Relaxed structures: CuIn6Sb2

Films of CuIn6Sb2 with (10-10) faces were cut to different thicknesses. Each has the bulk's composition, and bare surfaces. Indices refer to the conventional cell of the ordered crystal (P-62m). The in-plane lattice was held at the bulk's, and all atoms relaxed.

The (10-10) surface of CuIn6Sb2 (P-62m), 6.8 Å film, relaxed in r2SCAN (VASP):
9
Lattice="7.8406 0 0 0 4.3179 0 0 0 18.0899" pbc="T T F"
In 2.286 0 6.644
Sb 0.175 2.159 6.815
In 4.828 2.159 7.319
Cu 3.938 0 9.045
In 6.849 0 9.045
In 2.077 2.159 9.045
In 4.828 2.159 10.771
Sb 0.175 2.159 11.275
In 2.286 0 11.446

The (10-10) surface of CuIn6Sb2 (P-62m), 6.8 Å film, relaxed in PBEsol (GPAW):
9
Lattice="7.8113 0 0 0 4.1543 0 0 0 18.0899" pbc="T T F"
In 2.344 0 6.623
Sb 0.111 2.077 6.829
In 4.831 2.077 7.347
Cu 3.93 0 9.045
In 6.814 0 9.045
In 2.022 2.077 9.045
In 4.831 2.077 10.743
Sb 0.111 2.077 11.261
In 2.344 0 11.467

The (10-10) surface of CuIn6Sb2 (P-62m), 13.6 Å film, relaxed in r2SCAN (VASP):
18
Lattice="7.8406 0 0 0 4.3179 0 0 0 24.8767" pbc="T T F"
In 2.292 0 6.617
Sb 0.033 2.159 7.044
In 4.539 2.159 7.012
In 6.456 0 8.454
Cu 3.88 0 9.168
In 2.117 2.159 9.19
In 5.201 2.159 10.458
Sb 0.276 2.159 11.549
In 2.647 0 11.634
In 6.568 0 13.243
Sb 4.196 2.159 13.328
In 1.281 2.159 14.419
Cu 7.8 0 15.709
In 6.037 2.159 15.687
In 2.535 0 16.423
Sb 3.954 2.159 17.833
In 0.619 2.159 17.865
In 6.213 0 18.259

The (10-10) surface of CuIn6Sb2 (P-62m), 13.6 Å film, relaxed in PBEsol (GPAW):
18
Lattice="7.8113 0 0 0 4.1543 0 0 0 24.8767" pbc="T T F"
In 2.296 0 6.697
Sb 0.029 2.077 6.976
In 4.702 2.077 7.237
In 6.755 0 8.906
Cu 3.93 0 9.16
In 2.084 2.077 9.153
In 4.963 2.077 10.592
Sb 0.079 2.077 11.365
In 2.502 0 11.632
In 6.407 0 13.245
Sb 3.984 2.077 13.512
In 1.057 2.077 14.285
Cu 0.024 0 15.717
In 5.989 2.077 15.724
In 2.85 0 15.97
In 0.797 2.077 17.639
Sb 3.934 2.077 17.901
In 6.202 0 18.179

The (10-10) surface of CuIn6Sb2 (P-62m), 20.4 Å film, relaxed in r2SCAN (VASP):
27
Lattice="7.8406 0 0 0 4.3179 0 0 0 31.6634" pbc="T T F"
In 2.051 0 6.708
Sb 7.575 2.159 7.163
In 4.376 2.159 7.3
In 6.407 0 8.903
Cu 3.659 0 9.318
In 1.878 2.159 9.257
In 4.752 2.159 10.672
Sb 7.695 2.159 11.391
In 2.446 0 11.817
In 6.794 0 13.408
Sb 4.453 2.159 13.704
In 1.451 2.159 14.132
Cu 0.556 0 15.832
In 3.361 0 15.832
In 6.617 2.159 15.832
In 1.451 2.159 17.531
Sb 4.453 2.159 17.96
In 6.794 0 18.256
In 2.446 0 19.846
Sb 7.695 2.159 20.273
In 4.752 2.159 20.991
Cu 3.659 0 22.345
In 1.878 2.159 22.406
In 6.407 0 22.76
In 4.376 2.159 24.363
Sb 7.575 2.159 24.5
In 2.051 0 24.955

The (10-10) surface of CuIn6Sb2 (P-62m), 20.4 Å film, relaxed in PBEsol (GPAW):
27
Lattice="7.8113 0 0 0 4.1543 0 0 0 31.6634" pbc="T T F"
In 2.066 0 6.714
Sb 7.556 2.077 7.126
In 4.42 2.077 7.331
In 6.462 0 9.002
In 1.846 2.077 9.237
Cu 3.646 0 9.268
In 4.692 2.077 10.678
Sb 7.632 2.077 11.35
In 2.431 0 11.827
In 6.766 0 13.41
Sb 4.415 2.077 13.69
In 1.422 2.077 14.128
Cu 0.559 0 15.832
In 3.355 0 15.832
In 6.547 2.077 15.832
In 1.422 2.077 17.535
Sb 4.415 2.077 17.974
In 6.766 0 18.253
In 2.431 0 19.837
Sb 7.632 2.077 20.314
In 4.692 2.077 20.986
Cu 3.646 0 22.396
In 1.846 2.077 22.426
In 6.462 0 22.661
In 4.42 2.077 24.333
Sb 7.556 2.077 24.538
In 2.066 0 24.949
